Relaxed structures: FeCr2O4

One point defect at a time was put into FeCr2O4: O vacancy (next to 3 Cr and 2 Fe); H interstitial. The perfect cell has 42 atoms. Its lattice was held, and the atoms relaxed.

FeCr2O4 (Cmcm), spin-polarized, relaxed in PBEsol:
{"group": "Cmcm", "cell": {"a": 2.862, "b": 9.244, "c": 9.699}, "sites": [["Cr", "8f", 0, 0.3717, 0.0715], ["Fe", "4c", 0, 0.1283, 0.25], ["O", "4a", 0, 0, 0], ["O", "4c", 0, 0.4674, 0.25], ["O", "8f", 0, 0.2681, 0.6114]]}

A neutral O vacancy (next to 3 Cr and 2 Fe) in FeCr2O4 (Cmcm), 42-atom cell, spin-polarized, relaxed in PBEsol:
41
Lattice="4.2935 4.6222 0 -4.2935 4.6222 0 0 0 9.6991" pbc="T T T"
O -1.437 4.675 0.06
O 1.437 4.675 0.06
Cr -2.852 3.448 0.694
Cr 0 3.436 0.677
Cr 2.852 3.448 0.694
O -1.411 2.154 1.073
O 1.411 2.154 1.073
O 0 6.791 1.088
O -2.859 4.33 2.432
O 2.859 4.33 2.432
Fe -1.353 5.741 2.353
Fe 1.353 5.741 2.353
Fe 0 1.198 2.535
O 0 4.235 2.457
O -1.486 2.104 3.784
O 1.486 2.104 3.784
O 0 6.758 3.774
Cr -2.863 3.443 4.162
Cr 2.863 3.443 4.162
Cr 0 3.254 4.296
O 0 0.058 4.795
O -1.39 4.526 4.992
O 1.39 4.526 4.992
Cr -2.871 5.84 5.558
Cr 0 5.847 5.568
Cr 2.871 5.84 5.558
O -1.443 7.122 5.951
O 1.443 7.122 5.951
Fe -1.298 3.437 6.987
Fe 1.298 3.437 6.987
O -2.864 4.941 7.269
O 2.864 4.941 7.269
O 0 4.955 7.301
Fe 0 8.132 7.445
O 0 2.514 8.509
O -1.426 7.11 8.622
O 1.426 7.11 8.622
Cr -2.863 5.844 8.976
Cr 0 5.83 9.01
Cr 2.863 5.844 8.976
O 0 9.219 9.618

A neutral H interstitial in FeCr2O4 (Cmcm), 42-atom cell, spin-polarized, relaxed in PBEsol:
43
Lattice="4.2935 4.6222 0 -4.2935 4.6222 0 0 0 9.6991" pbc="T T T"
O 1.437 4.643 0.001
Cr -2.856 3.463 0.689
Cr 0.005 3.461 0.681
Cr 2.863 3.468 0.692
O -1.421 2.167 1.073
O 1.433 2.163 1.06
O -0.001 6.801 1.109
Fe 0.014 1.222 2.409
O 0.001 4.348 2.409
O -2.859 4.352 2.409
O 2.87 4.356 2.409
Fe -1.451 5.832 2.409
Fe 1.45 5.833 2.409
O -1.421 2.167 3.745
O -0.001 6.801 3.71
O 1.433 2.163 3.759
Cr -2.856 3.463 4.13
Cr 0.005 3.461 4.138
Cr 2.863 3.468 4.126
O 0.006 0.011 4.85
O -1.432 4.631 4.846
O 1.437 4.643 4.818
Cr -0.003 5.847 5.417
Cr -2.859 5.814 5.529
Cr 2.863 5.826 5.497
O -0.006 2.499 5.925
O -1.402 7.11 5.889
O 1.424 7.11 5.883
Fe 1.508 3.151 7.259
Fe -1.472 3.376 7.259
O -2.83 4.907 7.259
O 2.748 4.938 7.259
O 0.146 5.055 7.259
H 1.174 5.141 7.259
Fe -0.01 8.088 7.259
O -0.006 2.499 8.592
O -1.402 7.11 8.629
O 1.424 7.11 8.634
Cr -2.859 5.814 8.989
Cr 2.863 5.826 9.02
Cr -0.003 5.847 9.101
O 0.006 0.011 9.668
O -1.432 4.631 9.672
